Relaxed structures: LaN2

In LaN2, every N atom was replaced by C, O or P. Each began in the structure of LaN2, and the atoms and the lattice relaxed within its symmetry.

LaN2 (Fm-3m), relaxed in AM05 (VASP):
{"group": "Fm-3m", "cell": {"a": 5.755}, "sites": [["La", "4a", 0, 0, 0], ["N", "8c", 0.25, 0.25, 0.25]]}

LaN2 (Fm-3m), relaxed in rSCAN (VASP):
{"group": "Fm-3m", "cell": {"a": 5.822}, "sites": [["La", "4a", 0, 0, 0], ["N", "8c", 0.25, 0.25, 0.25]]}

LaN2 (Fm-3m), relaxed in r2SCAN-L (VASP):
{"group": "Fm-3m", "cell": {"a": 5.838}, "sites": [["La", "4a", 0, 0, 0], ["N", "8c", 0.25, 0.25, 0.25]]}

LaN2 (Fm-3m), relaxed in HSEsol (our DFT code):
{"group": "Fm-3m", "cell": {"a": 5.75}, "sites": [["La", "4a", 0, 0, 0], ["N", "8c", 0.25, 0.25, 0.25]]}

LaC2 (Fm-3m), unstable to distortion according to a learned potential, relaxed in r2SCAN (our DFT code):
{"group": "Fm-3m", "cell": {"a": 5.994}, "sites": [["C", "8c", 0.25, 0.25, 0.25], ["La", "4a", 0, 0, 0]]}

LaC2 (Fm-3m), unstable to distortion according to a learned potential, relaxed in PBEsol (our DFT code):
{"group": "Fm-3m", "cell": {"a": 5.894}, "sites": [["C", "8c", 0.25, 0.25, 0.25], ["La", "4a", 0, 0, 0]]}

LaC2 (Fm-3m), unstable to distortion according to a learned potential, relaxed in AM05 (VASP):
{"group": "Fm-3m", "cell": {"a": 5.894}, "sites": [["C", "8c", 0.25, 0.25, 0.25], ["La", "4a", 0, 0, 0]]}

LaC2 (Fm-3m), unstable to distortion according to a learned potential, relaxed in rSCAN (VASP):
{"group": "Fm-3m", "cell": {"a": 5.983}, "sites": [["C", "8c", 0.25, 0.25, 0.25], ["La", "4a", 0, 0, 0]]}

LaC2 (Fm-3m), unstable to distortion according to a learned potential, relaxed in r2SCAN-L (VASP):
{"group": "Fm-3m", "cell": {"a": 5.996}, "sites": [["C", "8c", 0.25, 0.25, 0.25], ["La", "4a", 0, 0, 0]]}

LaC2 (Fm-3m), unstable to distortion according to a learned potential, relaxed in HSE06 (our DFT code):
{"group": "Fm-3m", "cell": {"a": 5.959}, "sites": [["C", "8c", 0.25, 0.25, 0.25], ["La", "4a", 0, 0, 0]]}

LaO2 (Fm-3m), unstable to distortion according to a learned potential, relaxed in AM05 (VASP):
{"group": "Fm-3m", "cell": {"a": 5.684}, "sites": [["La", "4a", 0, 0, 0], ["O", "8c", 0.25, 0.25, 0.25]]}

LaO2 (Fm-3m), unstable to distortion according to a learned potential, relaxed in rSCAN (VASP):
{"group": "Fm-3m", "cell": {"a": 5.725}, "sites": [["La", "4a", 0, 0, 0], ["O", "8c", 0.25, 0.25, 0.25]]}

LaO2 (Fm-3m), unstable to distortion according to a learned potential, relaxed in r2SCAN-L (VASP):
{"group": "Fm-3m", "cell": {"a": 5.737}, "sites": [["La", "4a", 0, 0, 0], ["O", "8c", 0.25, 0.25, 0.25]]}

LaO2 (Fm-3m), unstable to distortion according to a learned potential, relaxed in HSE06 (our DFT code):
{"group": "Fm-3m", "cell": {"a": 5.722}, "sites": [["La", "4a", 0, 0, 0], ["O", "8c", 0.25, 0.25, 0.25]]}

LaP2 (Fm-3m), unstable to distortion according to a learned potential, relaxed in PBEsol (our DFT code):
{"group": "Fm-3m", "cell": {"a": 6.706}, "sites": [["La", "4a", 0, 0, 0], ["P", "8c", 0.25, 0.25, 0.25]]}

LaP2 (Fm-3m), unstable to distortion according to a learned potential, relaxed in AM05 (VASP):
{"group": "Fm-3m", "cell": {"a": 6.709}, "sites": [["La", "4a", 0, 0, 0], ["P", "8c", 0.25, 0.25, 0.25]]}

LaP2 (Fm-3m), unstable to distortion according to a learned potential, relaxed in rSCAN (VASP):
{"group": "Fm-3m", "cell": {"a": 6.822}, "sites": [["La", "4a", 0, 0, 0], ["P", "8c", 0.25, 0.25, 0.25]]}

LaP2 (Fm-3m), unstable to distortion according to a learned potential, relaxed in r2SCAN-L (VASP):
{"group": "Fm-3m", "cell": {"a": 6.832}, "sites": [["La", "4a", 0, 0, 0], ["P", "8c", 0.25, 0.25, 0.25]]}

LaP2 (Fm-3m), unstable to distortion according to a learned potential, relaxed in HSEsol (our DFT code):
{"group": "Fm-3m", "cell": {"a": 6.727}, "sites": [["La", "4a", 0, 0, 0], ["P", "8c", 0.25, 0.25, 0.25]]}

LaP2 (Fm-3m), unstable to distortion according to a learned potential, relaxed in HSE06 (our DFT code):
{"group": "Fm-3m", "cell": {"a": 6.794}, "sites": [["La", "4a", 0, 0, 0], ["P", "8c", 0.25, 0.25, 0.25]]}

LaC2 (Fm-3m), held on the lattice of LaN2, relaxed in r2SCAN (our DFT code):
{"group": "Fm-3m", "cell": {"a": 5.836}, "sites": [["C", "8c", 0.25, 0.25, 0.25], ["La", "4a", 0, 0, 0]]}

LaC2 (Fm-3m), held on the lattice of LaN2, relaxed in PBEsol (our DFT code):
{"group": "Fm-3m", "cell": {"a": 5.753}, "sites": [["C", "8c", 0.25, 0.25, 0.25], ["La", "4a", 0, 0, 0]]}

LaC2 (Fm-3m), held on the lattice of LaN2, relaxed in AM05 (VASP):
{"group": "Fm-3m", "cell": {"a": 5.755}, "sites": [["C", "8c", 0.25, 0.25, 0.25], ["La", "4a", 0, 0, 0]]}

LaC2 (Fm-3m), held on the lattice of LaN2, relaxed in rSCAN (VASP):
{"group": "Fm-3m", "cell": {"a": 5.822}, "sites": [["C", "8c", 0.25, 0.25, 0.25], ["La", "4a", 0, 0, 0]]}

LaC2 (Fm-3m), held on the lattice of LaN2, relaxed in r2SCAN-L (VASP):
{"group": "Fm-3m", "cell": {"a": 5.838}, "sites": [["C", "8c", 0.25, 0.25, 0.25], ["La", "4a", 0, 0, 0]]}

LaC2 (Fm-3m), held on the lattice of LaN2, relaxed in HSE06 (our DFT code):
{"group": "Fm-3m", "cell": {"a": 5.806}, "sites": [["C", "8c", 0.25, 0.25, 0.25], ["La", "4a", 0, 0, 0]]}
